Computed properties of Pt4Pd4MgCd (C2/m)

This crystal was derived from Pt2Pd2Zn (Immm) by replacing Zn by Mg, then replacing 50% of the Mg by Cd in an ordered pattern.

Method
r2SCAN: meta-GGA DFT (our DFT code), gave the structure
HSE06: hybrid DFT (our DFT code), relaxed for itself
PBEsol: plane-wave DFT (our DFT code), relaxed for itself
PET-OMat-S: machine-learned potential, relaxed for itself

Computing times, on virtual CPUs of a shared Intel Xeon server
Method | k-points | One run
r2SCAN (our DFT code) | 7×7×7 | 4.1 min on 1 CPU
PBEsol (our DFT code) | 7×7×7 | 2.3 min on 1 CPU
LAK (VASP) | 7×7×7 | not given
HSE06 (our DFT code) | 7×7×7 | 1.7 min on 12 CPUs
PET-OMat-S | n/a | under 1 s on 1 CPU
One run is the wall time to compute the 10-atom cell from scratch, at fixed geometry with those k-points, plus any analysis of its bands, orbitals and charges, which differs between methods.

HSE06 tends to make a metal's bands too wide and its moments too large, so a GGA is often nearer to measurement. The density of states is a broadened average over interpolated bands, and can be 20% or more from the value at the Fermi level itself.

Structure
Monoclinic, C2/m (No. 12), with a = 4.879 Å, b = 13.856 Å, c = 4.879 Å, β = 109.9°
Cd 2a (0, 0, 0)
Mg 2d (0, 1/2, 1/2)
Pd 4h (0, 0.2985, 1/2), 4g (0, 0.2025, 0)
Pt 4h (0, 0.1000, 1/2), 4g (0, 0.3999, 0)

Stability
At 0 K, r2SCAN finds no imaginary vibration at the zone centre.

Properties
Formation energy (eV/atom): r2SCAN gives −0.301, HSE06 gives −0.357, PBEsol gives −0.262, PET-OMat-S gives −0.275
Volume per atom (Å³): r2SCAN gives 15.51, HSE06 gives 15.48, PBEsol gives 15.19, PET-OMat-S gives 15.91
Bulk modulus (GPa): PBEsol gives 199, PET-OMat-S gives 167
Density of states within 0.4 eV of E_F (states/eV per atom): r2SCAN gives 0.93, HSE06 gives 0.60, PBEsol gives 1.01
Shear modulus (GPa): PBEsol gives 67, PET-OMat-S gives 53
Debye temperature from elasticity (K): PBEsol gives 289, PET-OMat-S gives 260

It has no band gap in r2SCAN, and the states at the Fermi level are mainly Pd d and Pt d. It has none in HSE06 either.